Mn2CoS3O3 (Cm)

This crystal was derived from Mn2CoO6 (C2/m) by replacing 50% of the O by S in an ordered pattern.

The geometry is from r2SCAN+rVV10 (our DFT code, 500 eV cutoff) under symmetry constraints. Single-point runs followed with the hybrid HSE06 (our DFT code). Values from rVV10 (our DFT code) follow a separate relaxation.

Computing times, on virtual CPUs of a shared AMD EPYC server
Method | k-points | One run
r2SCAN+rVV10 (our DFT code) | 12×6×12 | 2.7 min on 4 CPUs
r2SCAN+rVV10 (VASP) | 12×6×12 | not given
rVV10 (our DFT code) | 12×6×12 | 3.3 min on 2 CPUs
r2SCAN (our DFT code) | 12×6×12 | 2.8 min on 2 CPUs
HSE06 (our DFT code) | 11×6×11 | 2.9 min on 16 CPUs
HSE12s (our DFT code) | 7×4×7 | 2.7 min on 6 CPUs
PBEsol+DMFT (w2dynamics) | 12×6×12 | not given
One run is the wall time to compute the 9-atom cell from scratch, at fixed geometry with those k-points, plus any analysis of its bands, orbitals and charges, which differs between methods. DMFT's k-points and times are for primitive cells, which can have fewer atoms, and one run covers its bands and all the iterations of its loop.

The formation energy's elemental references include antiferromagnetic fcc Mn and the S8 molecule. HSE06 tends to make a metal's bands too wide and its moments too large, so a GGA is often nearer to measurement. The density of states is a broadened average over interpolated bands, and can be 20% or more from the value at the Fermi level itself. Bulk Mn2CoS3O3 was computed with parallel spins. At its relaxed geometry under rVV10, the lower of two antiparallel starts ends within 15 meV per magnetic atom, so the true order is left open. A review of the runs doubts the spin moment per atom, density of states and formation energy from r2SCAN (our DFT code), as the run may have ended in a false, metastable or unconverged electronic or spin state.

Monoclinic, Cm (No. 8), with a = 13.407 Å, b = 3.031 Å, c = 6.159 Å, β = 104.8°
S 2a (0.8353, 0, 0.915), 2a (0.1661, 0, 0.580), 2a (0.5016, 0, 0.245)
O 2a (0.1574, 0, 0.104), 2a (0.8258, 0, 0.438), 2a (0.4880, 0, 0.782)
Mn 2a (0.6761, 0, 0.304), 2a (0.3445, 0, 0.643)
Co 2a (0.0052, 0, 0.989)

Its r2SCAN+rVV10 energy of mixing from Mn2CoO6 and Mn2CoS6 in the C2/m structure is +126 meV/atom.

Formation energy (eV/atom): r2SCAN+rVV10 gives −1.074, rVV10 gives −0.972
Spin moment per atom (μB): r2SCAN+rVV10 gives 0.56, HSE06 gives 0.57, rVV10 gives 0.56
Volume per atom (Å³): r2SCAN+rVV10 gives 13.44, rVV10 gives 13.81
Density of states within 0.4 eV of E_F (states/eV per atom): r2SCAN+rVV10 gives 0.39, HSE06 gives 0.22, rVV10 gives 0.50

It has no band gap in r2SCAN+rVV10, and the states at the Fermi level are mainly Co d, O p and S p. It has none in HSE06 either. In VASP, r2SCAN+rVV10 converged to another spin state. r2SCAN in our DFT code disagrees on the spin moment per atom, giving 0.75 μB. Dynamical mean-field theory (PBEsol+DMFT in w2dynamics; U = 8.1 eV and J = 0.88 eV on Co d; U = 6.8 eV and J = 0.76 eV on Mn d; a static U of 8 eV on O p and 3 eV on S p) describes the paramagnet at 600 K. Such results depend on U and J, and some true Mott insulators stay metals. The paramagnet is a metal whose carriers scatter off the localised d electrons of Mn, so no mass enhancement is given. It has unscreened d moments of up to 3.1 μB.